Relaxed structures: YScIn2N4

In YScIn2N4, every Y atom was replaced by Al or Lu. Each began in the structure of YScIn2N4, and the atoms and the lattice relaxed within its symmetry.

YScIn2N4 (P2/m), relaxed in r2SCAN (VASP):
{"group": "P2/m", "cell": {"a": 5.647, "b": 3.346, "c": 5.793, "beta": 109.96}, "sites": [["In", "1e", 0.5, 0.5, 0], ["In", "1g", 0.5, 0, 0.5], ["N", "2m", 0.2441, 0, 0.7403], ["N", "2n", 0.2478, 0.5, 0.2579], ["Sc", "1f", 0, 0.5, 0.5], ["Y", "1a", 0, 0, 0]]}

YScIn2N4 (P2/m), relaxed in mBEEF (VASP):
{"group": "P2/m", "cell": {"a": 5.645, "b": 3.344, "c": 5.792, "beta": 109.97}, "sites": [["In", "1e", 0.5, 0.5, 0], ["In", "1g", 0.5, 0, 0.5], ["N", "2m", 0.2444, 0, 0.7406], ["N", "2n", 0.248, 0.5, 0.2575], ["Sc", "1f", 0, 0.5, 0.5], ["Y", "1a", 0, 0, 0]]}

YScIn2N4 (P2/m), relaxed in vdW-DF-C09 (SIESTA):
{"group": "P2/m", "cell": {"a": 5.627, "b": 3.348, "c": 5.796, "beta": 110.08}, "sites": [["In", "1e", 0.5, 0.5, 0], ["In", "1g", 0.5, 0, 0.5], ["N", "2m", 0.2403, 0, 0.7384], ["N", "2n", 0.2441, 0.5, 0.2575], ["Sc", "1f", 0, 0.5, 0.5], ["Y", "1a", 0, 0, 0]]}

AlScIn2N4 (P2/m), relaxed in r2SCAN (VASP):
{"group": "P2/m", "cell": {"a": 5.489, "b": 3.18, "c": 5.495, "beta": 109.4}, "sites": [["Al", "1a", 0, 0, 0], ["In", "1e", 0.5, 0.5, 0], ["In", "1g", 0.5, 0, 0.5], ["N", "2m", 0.2312, 0, 0.7548], ["N", "2n", 0.2265, 0.5, 0.2298], ["Sc", "1f", 0, 0.5, 0.5]]}

AlScIn2N4 (P2/m), relaxed in mBEEF (VASP):
{"group": "P2/m", "cell": {"a": 5.487, "b": 3.176, "c": 5.49, "beta": 109.38}, "sites": [["Al", "1a", 0, 0, 0], ["In", "1e", 0.5, 0.5, 0], ["In", "1g", 0.5, 0, 0.5], ["N", "2m", 0.2319, 0, 0.7553], ["N", "2n", 0.2262, 0.5, 0.2292], ["Sc", "1f", 0, 0.5, 0.5]]}

LuScIn2N4 (P2/m), relaxed in PBEsol (VASP):
{"group": "P2/m", "cell": {"a": 5.578, "b": 3.304, "c": 5.718, "beta": 109.95}, "sites": [["In", "1e", 0.5, 0.5, 0], ["In", "1g", 0.5, 0, 0.5], ["Lu", "1a", 0, 0, 0], ["N", "2m", 0.2407, 0, 0.7416], ["N", "2n", 0.2434, 0.5, 0.2534], ["Sc", "1f", 0, 0.5, 0.5]]}

LuScIn2N4 (P2/m), relaxed in mBEEF (VASP):
{"group": "P2/m", "cell": {"a": 5.617, "b": 3.311, "c": 5.744, "beta": 109.89}, "sites": [["In", "1e", 0.5, 0.5, 0], ["In", "1g", 0.5, 0, 0.5], ["Lu", "1a", 0, 0, 0], ["N", "2m", 0.243, 0, 0.7424], ["N", "2n", 0.2458, 0.5, 0.2538], ["Sc", "1f", 0, 0.5, 0.5]]}

LuScIn2N4 (P2/m), relaxed in vdW-DF-C09 (SIESTA):
{"group": "P2/m", "cell": {"a": 5.604, "b": 3.316, "c": 5.741, "beta": 109.96}, "sites": [["In", "1e", 0.5, 0.5, 0], ["In", "1g", 0.5, 0, 0.5], ["Lu", "1a", 0, 0, 0], ["N", "2m", 0.2385, 0, 0.7406], ["N", "2n", 0.2414, 0.5, 0.253], ["Sc", "1f", 0, 0.5, 0.5]]}
